MgO4 (P2/m)

MgO4 was modelled from CaO4 (P2/m) by replacing Ca by Mg.

Method
The geometry is from rVV10 (our DFT code, 420 eV cutoff) under symmetry constraints. Values from r2SCAN+D3(BJ) (our DFT code) follow a separate relaxation.

Computing times, on virtual CPUs of a shared AMD EPYC server
Method | k-points | One run
rVV10 (our DFT code) | 14×14×7 | 45 s on 1 CPU
r2SCAN+D3(BJ) (our DFT code) | 14×14×7 | 40 s on 1 CPU
RPA@r2SCAN (VASP) | n/a | not given
One run is the wall time to compute the 5-atom cell from scratch, at fixed geometry with those k-points, plus any analysis of its bands, orbitals and charges, which differs between methods. The RPA's time for a cell covers about twenty starts of its program, on the primitive cell and several k-meshes, which count as one run.

The cell's proportions changed by 47% as it relaxed. A machine-learned potential finds that this structure, once disturbed, distorts and gains at least 42 meV per atom. The relaxed crystal lies within 0.1 Å of the higher symmetry P4/mmm. In a test of crystals so near a higher symmetry, about one in twenty had stopped over 1 meV per atom short of its minimum. The density of states is a broadened average over interpolated bands, and can be 20% or more from the value at the Fermi level itself. The geometry comes from the rVV10 functional, which tends to make lattice constants too large, by up to about 3%.

Properties
Property | rVV10 | r2SCAN+D3(BJ)
Formation energy (eV/atom) | −0.880 | −0.764
Volume per atom (Å³) | 12.05 | 11.65
Density of states at E_F (states/eV per atom) | 0.57 | 0.51
Highest phonon at Γ (cm⁻¹) | 1448 | 1563

It has no band gap in rVV10, and the states at the Fermi level are mainly O p. Local-orbital LDA in the program SIESTA disagrees on the volume per atom, giving 10.67 Å³. The hybrid HSE06+D3(BJ) in our DFT code has no result, as it relaxes the parent to another structure. The hybrid HSE06+D3(BJ) in the program VASP has no result, as it failed a test of convergence.

Stability
At 0 K, rVV10 finds it unstable against strain, though local-orbital LDA in the program SIESTA finds no imaginary vibration at the zone centre. The RPA's numerical error is about 5 meV per atom in a crystal with a clear gap and 15 in one without, or at times three times that, so it doesn't resolve smaller differences. In RPA@r2SCAN (VASP), at the rVV10 geometry and so with some strain energy, this crystal's formation energy from the elements is −0.810 eV/atom.

Structure
{"space_group": "P2/m (No. 10)", "abc_angstrom": [2.813, 2.809, 7.628], "angles": [90, 90.29, 90], "sites": [["O", "2m", 0.0012, 0, 0.5807], ["O", "2n", 0.483, 0.5, 0.1036], ["Mg", "1a", 0, 0, 0]]}